Relaxed structures: La3Ti2N3O4

Hydrostatic pressure was applied to La3Ti2N3O4. The atoms and the lattice relaxed at each pressure.

La3Ti2N3O4 (I-4m2), at 4 GPa, relaxed in PBEsol (Quantum ESPRESSO):
{"group": "I-4m2", "cell": {"a": 3.876, "c": 20.366}, "sites": [["La", "2b", 0, 0, 0.5], ["La", "4e", 0, 0, 0.3179], ["N", "2a", 0, 0, 0], ["N", "4f", 0, 0.5, 0.5999], ["O", "4e", 0, 0, 0.2042], ["O", "4f", 0, 0.5, 0.1051], ["Ti", "4e", 0, 0, 0.0937]]}

La3Ti2N3O4 (I-4m2), at 4 GPa, relaxed in LDA (CP2K):
{"group": "I-4m2", "cell": {"a": 3.855, "c": 20.341}, "sites": [["La", "2a", 0, 0, 0], ["La", "4e", 0, 0, 0.182], ["N", "2b", 0, 0, 0.5], ["N", "4f", 0, 0.5, 0.0994], ["O", "4e", 0, 0, 0.2966], ["O", "4f", 0, 0.5, 0.6051], ["Ti", "4e", 0, 0, 0.4068]]}

La3Ti2N3O4 (I-4m2), at 8 GPa, relaxed in PBEsol (Quantum ESPRESSO):
{"group": "I-4m2", "cell": {"a": 3.852, "c": 20.233}, "sites": [["La", "2a", 0, 0, 0], ["La", "4e", 0, 0, 0.1821], ["N", "2b", 0, 0, 0.5], ["N", "4f", 0, 0.5, 0.1001], ["O", "4e", 0, 0, 0.2959], ["O", "4f", 0, 0.5, 0.605], ["Ti", "4e", 0, 0, 0.4062]]}

La3Ti2N3O4 (I-4m2), at 8 GPa, relaxed in LDA (CP2K):
{"group": "I-4m2", "cell": {"a": 3.833, "c": 20.215}, "sites": [["La", "2a", 0, 0, 0], ["La", "4e", 0, 0, 0.1821], ["N", "2b", 0, 0, 0.5], ["N", "4f", 0, 0.5, 0.0996], ["O", "4e", 0, 0, 0.2967], ["O", "4f", 0, 0.5, 0.605], ["Ti", "4e", 0, 0, 0.4066]]}

La3Ti2N3O4 (I-4m2), at 12 GPa, relaxed in PBEsol (Quantum ESPRESSO):
{"group": "I-4m2", "cell": {"a": 3.83, "c": 20.111}, "sites": [["La", "2a", 0, 0, 0], ["La", "4e", 0, 0, 0.1822], ["N", "2b", 0, 0, 0.5], ["N", "4f", 0, 0.5, 0.1003], ["O", "4e", 0, 0, 0.296], ["O", "4f", 0, 0.5, 0.6049], ["Ti", "4e", 0, 0, 0.406]]}

La3Ti2N3O4 (I-4m2), at 12 GPa, relaxed in LDA (CP2K):
{"group": "I-4m2", "cell": {"a": 3.812, "c": 20.099}, "sites": [["La", "2a", 0, 0, 0], ["La", "4e", 0, 0, 0.1822], ["N", "2b", 0, 0, 0.5], ["N", "4f", 0, 0.5, 0.0997], ["O", "4e", 0, 0, 0.2968], ["O", "4f", 0, 0.5, 0.6049], ["Ti", "4e", 0, 0, 0.4065]]}
